Crystal record: EuPdCdZn (F-43m)

The starting structure is that of EuAg2Cd (Fm-3m), with Ag replaced by equal parts of Pd and Zn in one ordered arrangement.

Method
The geometry is from PBEsol (VASP, 500 eV cutoff) under symmetry constraints. Values from the machine-learned potential MACE-MPA-0 follow a separate relaxation.

Computing times, on virtual CPUs of a shared server
Method | k-points | One run
PBEsol (VASP) | 10×10×10 | 2.9 min on 2 CPUs
MACE-MPA-0 | n/a | under 1 s on 1 CPU
One run is the wall time to compute the 4-atom cell from scratch, at fixed geometry with those k-points, plus any analysis of its bands, orbitals and charges, which differs between methods.

A machine-learned potential finds that this structure, once disturbed, distorts and gains at least 53 meV per atom. The density of states is a broadened average over interpolated bands, and can be 20% or more from the value at the Fermi level itself. The orbitals' densities at the program's own Fermi level add up to more than the PBEsol density of states. Two such values in three are over 10% too low, and some by half. PBEsol: Without U the 4f levels lie too near the Fermi level. The Fermi velocity is from interpolated bands, which at times puts it 10 to 20% too low. Bulk EuPdCdZn was computed with parallel spins. At its relaxed geometry under PBEsol, one antiparallel start ends within 15 meV per magnetic atom, so the true order is left open. A review of the runs doubts the density of states and mean Fermi velocity, as the average over energy may be centred away from the program's own Fermi level.

Structure
The crystal is cubic (F-43m). Its primitive cell in extended XYZ format, in Å:
4
Lattice="0 3.4146 3.4146 3.4146 0 3.4146 3.4146 3.4146 0" pbc="T T T"
Zn 1.707 1.707 1.707
Pd 5.122 5.122 5.122
Cd 3.415 3.415 3.415
Eu 0 0 0

Properties
Property | PBEsol | MACE-MPA-0
Formation energy (eV/atom) | −0.367 | −0.367
Spin moment per atom (μB) | 1.73 | n/a
Volume per atom (Å³) | 19.91 | 21.81
Bulk modulus (GPa) | n/a | 52
Density of states at E_F (states/eV per atom) | 1.28 | n/a
Mean Fermi velocity (10⁵ m/s) | 2.7 | n/a

It has no band gap in PBEsol, and the states at the Fermi level are mainly Eu f.

Stability
At 0 K, MACE-MPA-0 finds it unstable, with imaginary vibration in a supercell of 32 atoms (down to 39i cm⁻¹).